Relaxed structures: InGa2Al2As5

In InGa2Al2As5, one Ga atom in 6 (site 1 of 2) was replaced by Mg, Si or Zn. All runs used one cell of 30 atoms, in which the atoms and the lattice relaxed.

InGa2Al2As5 (Cm), relaxed in PBEsol (VASP):
{"group": "Cm", "cell": {"a": 7.045, "b": 4.069, "c": 16.793, "beta": 98.04}, "sites": [["Al", "2a", 0.0994, 0.5, 0.7977], ["Al", "2a", 0.2006, 0, 0.602], ["As", "2a", 0.0465, 0, 0.1397], ["As", "2a", 0.1485, 0.5, 0.9455], ["As", "2a", 0.2501, 0, 0.7501], ["As", "2a", 0.3514, 0.5, 0.5546], ["As", "2a", 0.453, 0, 0.3591], ["Ga", "2a", 0.3023, 0.5, 0.4068], ["Ga", "2a", 0.4977, 0.5, 0.9932], ["In", "2a", 0.4004, 0, 0.2012]]}

Mg substituting for Ga (site 1 of 2) in InGa2Al2As5 (Cm), 1 in 6, relaxed in PBEsol (VASP):
30
Lattice="-6.1205 -3.5337 -0.0296 0.003 -7.0724 -0.0148 2.1009 1.2129 16.6753" pbc="T T T"
Mg 0.012 0.007 0.146
Ga -4.07 -7.063 0.166
Ga -2.029 -3.532 0.181
As -4.005 -4.753 0.906
As 0.005 -4.631 0.921
As -2.113 -1.22 0.916
Al -4.023 -4.715 3.347
Al 0.029 -4.665 3.362
Al -2.034 -1.174 3.362
As -4.073 -2.352 4.144
As -1.995 -5.888 4.156
As 0.026 -2.323 4.171
Al -2.001 -5.879 6.611
Al -4.055 -2.341 6.6
Al 0.031 -2.333 6.626
As -4.051 -7.059 7.374
As -2.016 -3.518 7.389
As 0.03 0.017 7.424
Ga -4.046 -7.059 9.834
Ga -2.013 -3.513 9.848
Ga 0.037 0.021 9.879
As -4.05 -4.711 10.627
As 0.018 -4.69 10.642
As -2.006 -1.158 10.65
In -4.035 -4.702 13.256
In 0.034 -4.682 13.271
In -1.989 -1.149 13.285
As -4.054 -2.341 14.228
As -2.003 -5.871 14.351
As 0.037 -2.338 14.366

Si substituting for Ga (site 1 of 2) in InGa2Al2As5 (Cm), 1 in 6, relaxed in PBEsol (VASP):
30
Lattice="-6.1446 -3.5476 -0.0079 -0.0213 -7.0583 -0.004 2.0645 1.1919 16.5615" pbc="T T T"
Ga -4.126 -7.071 0.076
Ga -2.063 -3.548 0.08
Si -0.008 -0.005 0.16
As -4.127 -4.69 0.872
As -0.002 -4.739 0.876
As -2.031 -1.173 0.867
Al -4.114 -4.701 3.347
Al -2.031 -1.173 3.343
Al -0.005 -4.723 3.351
As -2.063 -5.877 4.116
As -4.076 -2.353 4.129
As 0.002 -2.359 4.12
Al -2.056 -5.882 6.59
Al -4.085 -2.358 6.602
Al 0.001 -2.35 6.594
As -4.099 -7.06 7.37
As -2.04 -3.531 7.374
As 0.01 0.006 7.374
Ga -4.111 -7.066 9.834
Ga -2.052 -3.537 9.838
Ga -0.002 -0.001 9.842
As -4.097 -4.705 10.6
As 0 -4.707 10.603
As -2.055 -1.186 10.603
In -4.091 -4.696 13.219
In 0.011 -4.705 13.223
In -2.04 -1.178 13.225
As -2.044 -5.874 14.219
As 0.014 -2.344 14.223
As -4.073 -2.352 14.336

Zn substituting for Ga (site 1 of 2) in InGa2Al2As5 (Cm), 1 in 6, relaxed in PBEsol (VASP):
30
Lattice="-6.0918 -3.5171 -0.0267 0.0033 -7.0399 -0.0134 2.0855 1.204 16.6095" pbc="T T T"
Ga -4.048 -7.029 0.152
Ga -2.016 -3.514 0.165
Zn 0.016 0.009 0.175
As -4.065 -4.682 0.864
As 0.008 -4.702 0.877
As -2.018 -1.165 0.872
Al -4.023 -4.684 3.31
Al 0.027 -4.665 3.324
Al -2.013 -1.162 3.323
As -2 -5.857 4.12
As -4.046 -2.336 4.114
As 0.023 -2.326 4.133
Al -2.001 -5.852 6.574
Al -4.037 -2.331 6.571
Al 0.026 -2.33 6.588
As -4.037 -7.027 7.353
As -2.009 -3.506 7.366
As 0.022 0.013 7.387
Ga -4.029 -7.024 9.81
Ga -2.003 -3.5 9.824
Ga 0.032 0.018 9.843
As -4.035 -4.682 10.608
As 0.023 -4.676 10.622
As -2.005 -1.157 10.626
In 0.06 -4.683 13.25
In -4.023 -4.646 13.236
In -2.01 -1.16 13.258
As -2.001 -5.847 14.289
As -4.036 -2.33 14.319
As 0.032 -2.332 14.303
